Relaxed structures: CdHg3ZnS5

One point defect at a time was put into CdHg3ZnS5: S vacancy (site 2 of 5); S vacancy (site 3 of 5); Hg vacancy (site 3 of 3). The perfect cell has 30 atoms. Its lattice was held, and the atoms relaxed.

CdHg3ZnS5 (Cm), relaxed in r2SCAN+rVV10:
{"group": "Cm", "cell": {"a": 7.048, "b": 4.069, "c": 17.017, "beta": 97.94}, "sites": [["Cd", "2a", 0.1027, 0.5, 0.8086], ["Hg", "2a", 0.2007, 0, 0.6019], ["Hg", "2a", 0.2985, 0.5, 0.3952], ["Hg", "2a", 0.396, 0, 0.1876], ["S", "2a", 0.0533, 0.5, 0.6594], ["S", "2a", 0.1509, 0, 0.4525], ["S", "2a", 0.2487, 0.5, 0.2456], ["S", "2a", 0.3456, 0, 0.0372], ["S", "2a", 0.4539, 0.5, 0.8623], ["Zn", "2a", 0.4997, 0.5, 0.9997]]}

A neutral S vacancy (site 2 of 5) in CdHg3ZnS5 (Cm), 30-atom cell, relaxed in r2SCAN:
29
Lattice="0 7.0903 0 -6.1404 3.5452 0 0 -2.3634 16.9214" pbc="T T T"
S -4.076 2.485 0.587
S 0 2.459 0.608
S -2.064 6.03 0.587
Hg 0 2.312 3.208
Hg -4.026 2.422 3.176
Hg -2.114 5.968 3.177
S 0 4.748 4.065
S -2.061 1.201 4.262
S -4.079 4.747 4.262
Hg 0 4.504 6.546
Hg -2.173 1.149 6.906
Hg -3.969 4.695 6.904
S 0 -0.106 7.546
S -1.949 3.484 7.873
S -4.192 7.029 7.874
Hg -6.139 2.986 9.976
Hg -1.428 3.213 10.577
Hg -4.716 6.755 10.579
S -3.95 2.3 11.078
S -2.19 5.846 11.077
Cd -6.14 6.12 13.389
Cd -4.093 2.526 13.593
Cd -2.046 6.071 13.592
S -1.988 1.366 14.462
S -4.151 4.911 14.462
S 0 4.864 14.496
Zn 0 -2.262 16.849
Zn -2.014 1.312 16.828
Zn -4.125 4.857 16.828

A neutral S vacancy (site 2 of 5) in CdHg3ZnS5 (Cm), 30-atom cell, relaxed in PBEsol:
29
Lattice="0 7.038 0 -6.0951 3.519 0 0.0002 -2.3459 16.7459" pbc="T T T"
S -4.043 2.462 0.584
S -6.094 5.952 0.608
S -2.051 5.981 0.584
Hg -4.014 2.39 3.146
Hg -2.081 5.91 3.146
Hg 0 2.303 3.182
S 0 4.706 4.056
S -2.048 1.185 4.215
S -4.046 4.704 4.214
Hg 0 4.5 6.537
Hg -2.146 1.137 6.812
Hg -3.95 4.657 6.811
S 0 -0.097 7.488
S -1.948 3.45 7.799
S -4.149 6.968 7.801
Hg -6.094 2.969 9.911
Hg -1.439 3.224 10.453
Hg -4.664 6.74 10.456
S -3.915 2.276 10.968
S -2.18 5.797 10.968
Cd -6.094 6.086 13.15
Cd -4.061 2.504 13.471
Cd -2.033 6.023 13.47
S -1.954 1.364 14.294
S 0.001 4.813 14.335
S -4.139 4.883 14.294
Zn -1.992 1.3 16.646
Zn -4.101 4.819 16.646
Zn 0.001 -2.258 16.673

A neutral S vacancy (site 2 of 5) in CdHg3ZnS5 (Cm), 30-atom cell, relaxed in r2SCAN+rVV10:
29
Lattice="0 7.0477 0 -6.1035 3.5238 0 0 -2.3492 16.8539" pbc="T T T"
S 0 2.442 0.607
S -4.048 2.475 0.584
S -2.055 5.998 0.584
Hg 0 2.295 3.19
Hg -3.997 2.413 3.156
Hg -2.106 5.937 3.156
S 0 4.723 4.052
S -2.051 1.198 4.264
S -4.053 4.722 4.263
Hg 0 4.473 6.52
Hg -2.164 1.154 6.886
Hg -3.94 4.678 6.884
S 0 -0.1 7.514
S -1.933 3.473 7.873
S -4.171 6.996 7.873
Hg -6.103 2.978 9.938
Hg -1.423 3.167 10.544
Hg -4.68 6.69 10.544
S -3.925 2.272 11.036
S -2.178 5.797 11.035
Cd 0 2.557 13.241
Cd -4.07 2.511 13.548
Cd -2.033 6.035 13.547
S -1.961 1.368 14.398
S 0 4.813 14.431
S -4.143 4.892 14.398
Zn 0 -2.254 16.775
Zn -1.997 1.308 16.754
Zn -4.107 4.832 16.754

A neutral S vacancy (site 3 of 5) in CdHg3ZnS5 (Cm), 30-atom cell, relaxed in r2SCAN:
29
Lattice="0 7.0903 0 -6.1404 3.5452 0 0 -2.3634 16.9214" pbc="T T T"
S 0 2.38 0.626
S -4.08 2.384 0.72
S -2.06 5.929 0.72
Hg 0.001 2.179 3.149
Hg -3.991 2.35 3.338
Hg -2.149 5.895 3.338
S 0 4.65 4.098
S -1.979 1.117 4.41
S -4.161 4.662 4.41
Hg -0.002 4.186 6.537
Hg -1.535 0.908 7.072
Hg -4.604 4.456 7.073
S -2.151 3.487 7.654
S -3.991 7.035 7.653
Hg 0 0.177 9.456
Hg -2.018 3.706 10.258
Hg -4.122 7.251 10.258
S -4.236 2.605 10.981
S -1.905 6.15 10.981
S 0 2.382 11.059
Cd 0 2.4 13.609
Cd -4.143 2.468 13.558
Cd -1.998 6.013 13.558
S -2.087 1.272 14.543
S -4.053 4.817 14.543
S 0 4.774 14.555
Zn 0 -2.357 16.908
Zn -2.083 1.221 16.897
Zn -4.058 4.766 16.897

A neutral S vacancy (site 3 of 5) in CdHg3ZnS5 (Cm), 30-atom cell, relaxed in PBEsol:
29
Lattice="0 7.038 0 -6.0951 3.519 0 0.0002 -2.3459 16.7459" pbc="T T T"
S 0 2.36 0.624
S -4.05 2.361 0.718
S -2.045 5.88 0.718
Hg -6.094 5.696 3.134
Hg -3.969 2.319 3.309
Hg -2.124 5.838 3.309
S 0.001 4.611 4.069
S -1.966 1.102 4.359
S -4.128 4.621 4.358
Hg -0.001 4.155 6.502
Hg -1.524 0.923 6.986
Hg -4.57 4.445 6.986
S -2.149 3.461 7.575
S -3.947 6.982 7.574
Hg 0 0.193 9.36
Hg -2.014 3.674 10.153
Hg -4.081 7.193 10.153
S 0 2.369 10.934
S -4.211 2.585 10.857
S -1.884 6.104 10.857
Cd -4.115 2.452 13.412
Cd -1.981 5.971 13.412
Cd 0 2.382 13.463
S -2.073 1.265 14.382
S 0 4.739 14.397
S -4.022 4.784 14.382
Zn 0 -2.344 16.74
Zn -2.063 1.207 16.727
Zn -4.032 4.726 16.727

A neutral S vacancy (site 3 of 5) in CdHg3ZnS5 (Cm), 30-atom cell, relaxed in r2SCAN+rVV10:
29
Lattice="0 7.0477 0 -6.1035 3.5238 0 0 -2.3492 16.8539" pbc="T T T"
S 0 2.372 0.628
S -4.055 2.375 0.724
S -2.048 5.899 0.723
Hg -6.103 5.7 3.143
Hg -3.968 2.354 3.325
Hg -2.134 5.878 3.324
S -6.103 8.161 4.088
S -1.969 1.125 4.409
S -4.132 4.65 4.409
Hg -0.003 4.185 6.526
Hg -1.51 0.877 7.04
Hg -4.591 4.404 7.04
S -2.147 3.457 7.618
S -3.958 6.982 7.616
Hg 0 0.149 9.402
Hg -2.002 3.676 10.207
Hg -4.102 7.199 10.204
S -4.216 2.586 10.932
S -1.888 6.11 10.932
S 0 2.344 11.007
Cd 0 2.384 13.545
Cd -4.121 2.453 13.496
Cd -1.984 5.977 13.496
S -2.077 1.266 14.487
S 0 4.744 14.502
S -4.027 4.79 14.487
Zn 0 -2.34 16.848
Zn -2.068 1.218 16.835
Zn -4.036 4.742 16.835

A neutral Hg vacancy (site 3 of 3) in CdHg3ZnS5 (Cm), 30-atom cell, relaxed in r2SCAN:
29
Lattice="0 7.0903 0 -6.1404 3.5452 0 0 -2.3634 16.9214" pbc="T T T"
Zn -6.089 3.514 0.093
Zn -2.099 3.514 0.093
Zn -4.094 7.148 0.093
S -4.094 2.361 0.694
S 0 2.362 0.697
S -2.047 5.907 0.697
Hg 0 2.364 3.335
Hg -2.046 5.909 3.335
S -2.188 1.265 4.058
S -4.094 4.565 4.056
S -5.999 8.355 4.058
Hg -2.02 1.164 6.525
Hg -0.027 4.709 6.525
Hg -4.094 4.759 6.522
S -6.135 3.543 7.609
S -2.052 3.543 7.609
S -4.094 7.095 7.612
Hg -0.003 0.005 10.141
Hg -2.044 3.55 10.141
Hg -4.094 7.088 10.145
S -4.094 2.366 11.15
S -0.001 2.365 11.157
S -2.045 5.91 11.157
Cd -4.094 2.355 13.723
Cd -6.134 5.911 13.731
Cd -2.053 5.911 13.731
S -2.043 1.184 14.625
S -4.094 4.719 14.625
S -0.004 4.729 14.625

A neutral Hg vacancy (site 3 of 3) in CdHg3ZnS5 (Cm), 30-atom cell, relaxed in PBEsol:
29
Lattice="0 7.038 0 -6.0951 3.519 0 0.0002 -2.3459 16.7459" pbc="T T T"
Zn -6.042 3.488 0.098
Zn -2.085 3.488 0.098
Zn -4.063 7.098 0.098
S -4.063 2.344 0.713
S 0 2.345 0.693
S -2.032 5.864 0.693
Hg -0.001 2.346 3.309
Hg -2.031 5.866 3.309
S -2.18 1.259 4.011
S -4.063 4.524 4.01
S -5.947 8.297 4.011
Hg -2.009 1.158 6.465
Hg -4.064 4.719 6.463
Hg -0.023 4.677 6.465
S -6.091 3.517 7.524
S -2.036 3.517 7.524
S -4.063 7.042 7.525
Hg -0.002 0.004 10.038
Hg -2.029 3.523 10.038
Hg -4.063 7.036 10.042
S -4.063 2.349 11.024
S -0.001 2.348 11.031
S -2.03 5.867 11.031
Cd -4.063 2.339 13.576
Cd -6.089 5.867 13.583
Cd -2.037 5.867 13.583
S -2.028 1.175 14.467
S -4.063 4.686 14.467
S -0.003 4.694 14.467

A neutral Hg vacancy (site 3 of 3) in CdHg3ZnS5 (Cm), 30-atom cell, relaxed in r2SCAN+rVV10:
29
Lattice="0 7.0477 0 -6.1035 3.5238 0 0 -2.3492 16.8539" pbc="T T T"
Zn -6.048 3.492 0.111
Zn -2.09 3.492 0.111
Zn -4.069 7.109 0.111
S -4.069 2.347 0.739
S 0 2.348 0.7
S -2.034 5.872 0.7
Hg -0.001 2.349 3.33
Hg -2.033 5.873 3.33
S -2.211 1.277 4.021
S -4.069 4.496 4.019
S -5.926 8.325 4.021
Hg -2.005 1.154 6.477
Hg -4.069 4.735 6.474
Hg -0.029 4.678 6.477
S -6.099 3.522 7.57
S -2.039 3.522 7.57
S -4.069 7.051 7.574
Hg -0.005 0.005 10.088
Hg -2.03 3.529 10.088
Hg -4.069 7.044 10.096
S -4.069 2.353 11.105
S -0.002 2.351 11.117
S -2.032 5.874 11.117
Cd -4.069 2.343 13.667
Cd -6.099 5.875 13.68
Cd -2.039 5.875 13.68
S -2.034 1.176 14.581
S -4.069 4.692 14.581
S -0.001 4.7 14.581
